Relaxed structures: Ge5Si3

In Ge5Si3, every Si atom was replaced by C or Sn. Each began in the structure of Ge5Si3, and the atoms and the lattice relaxed within its symmetry.

Ge5Si3 (P3m1), relaxed in PBEsol (VASP):
{"group": "P3m1", "cell": {"a": 3.932, "c": 12.894}, "sites": [["Ge", "1a", 0, 0, 0.0941], ["Ge", "1a", 0, 0, 0.5901], ["Ge", "1b", "1/3", "2/3", 0.3433], ["Ge", "1c", "2/3", "1/3", 0.6561], ["Ge", "1c", "2/3", "1/3", 0.8473], ["Si", "1a", 0, 0, 0.4049], ["Si", "1a", 0, 0, 0.9084], ["Si", "1b", "1/3", "2/3", 0.1558]]}

Ge5C3 (P3m1), unstable to distortion according to a learned potential, relaxed in PBEsol (VASP):
{"group": "P3m1", "cell": {"a": 3.166, "c": 13.568}, "sites": [["C", "1a", 0, 0, 0.3521], ["C", "1a", 0, 0, 0.9603], ["C", "1b", "1/3", "2/3", 0.1555], ["Ge", "1a", 0, 0, 0.1047], ["Ge", "1a", 0, 0, 0.4993], ["Ge", "1b", "1/3", "2/3", 0.3018], ["Ge", "1c", "2/3", "1/3", 0.7193], ["Ge", "1c", "2/3", "1/3", 0.9071]]}

Ge5Sn3 (P3m1), relaxed in PBEsol (VASP):
{"group": "P3m1", "cell": {"a": 4.237, "c": 13.94}, "sites": [["Ge", "1a", 0, 0, 0.0897], ["Ge", "1a", 0, 0, 0.6026], ["Ge", "1b", "1/3", "2/3", 0.3465], ["Ge", "1c", "2/3", "1/3", 0.6564], ["Ge", "1c", "2/3", "1/3", 0.8346], ["Sn", "1a", 0, 0, 0.4129], ["Sn", "1a", 0, 0, 0.901], ["Sn", "1b", "1/3", "2/3", 0.1562]]}
